Crystal record: BaNiPF (P4/nmm)

This crystal was modelled from BaMnPF (P4/nmm) by replacing Mn by Ni.

How was it computed?
The geometry is from r2SCAN (500 eV cutoff) under symmetry constraints. Values from the hybrid HSE06 and PBEsol follow a separate relaxation.

Computing times, on virtual CPUs of a shared AMD EPYC server
Method | k-points | One run
r2SCAN | 10×10×4 | 71 s on 1 CPU
PBEsol | 10×10×4 | 46 s on 1 CPU
r2SCAN+rVV10 | 10×10×4 | 38 s on 1 CPU
HISS | 8×8×3 | 51 s on 4 CPUs
HSE06 | 8×8×3 | 53 s on 4 CPUs
PBEsol+DMFT (w2dynamics) | 8×8×4 | not given
One run is the wall time to compute the 8-atom cell from scratch, at fixed geometry with those k-points, plus any analysis of its bands, orbitals and charges, which differs between methods. DMFT's k-points and times are for primitive cells, which can have fewer atoms, and one run covers its bands and all the iterations of its loop.

r2SCAN: This metal's phonons change too much with the k-mesh or smearing to give. The properties listed below are for a state with no moment on Ni. The formation energy's elemental references include orthorhombic P. HSE06 tends to make a metal's bands too wide and its moments too large, so a GGA is often nearer to measurement. The density of states is a broadened average over interpolated bands, and can be 20% or more from the value at the Fermi level itself.

Where are the atoms?
The crystal is tetragonal (P4/nmm). Its primitive cell in extended XYZ format, in Å:
8
Lattice="4.0661 0 0 0 4.0661 0 0 0 9.0609" pbc="T T T"
F 0 0 4.53
F 2.033 2.033 4.53
P 2.033 0 8.076
P 0 2.033 0.985
Ni 0 0 0
Ni 2.033 2.033 0
Ba 2.033 0 2.895
Ba 0 2.033 6.166

What does the calculation predict?
Property | Method and value
Formation energy (eV/atom) | r2SCAN gives −2.100, HSE06 gives −2.008, PBEsol gives −1.966
Volume per atom (Å³) | r2SCAN gives 18.73, HSE06 gives 18.95, PBEsol gives 18.14
Bulk modulus (GPa) | PBEsol gives 77
Density of states at E_F (states/eV per atom) | r2SCAN gives 0.38, HSE06 gives 0.22, PBEsol gives 0.42
Highest phonon at Γ (cm⁻¹) | HSE06 gives 336

It has no band gap in r2SCAN, and the states at the Fermi level are mainly Ni d and P p. It has none in HISS or HSE06 either. Dynamical mean-field theory (PBEsol+DMFT in w2dynamics; U = 8.9 eV and J = 0.93 eV on Ni d; a static U of 12 eV on F p and 2 eV on P p) describes the paramagnet at 600 K. Such results depend on U and J, and some true Mott insulators stay metals. The paramagnet is a Fermi liquid. It has a mass enhancement of 1.1 and no large unscreened d moment.

What is known of its stability?
At 0 K, the hybrid HISS in a DFT program finds it unstable, with imaginary vibration at the zone centre (down to 87i cm⁻¹).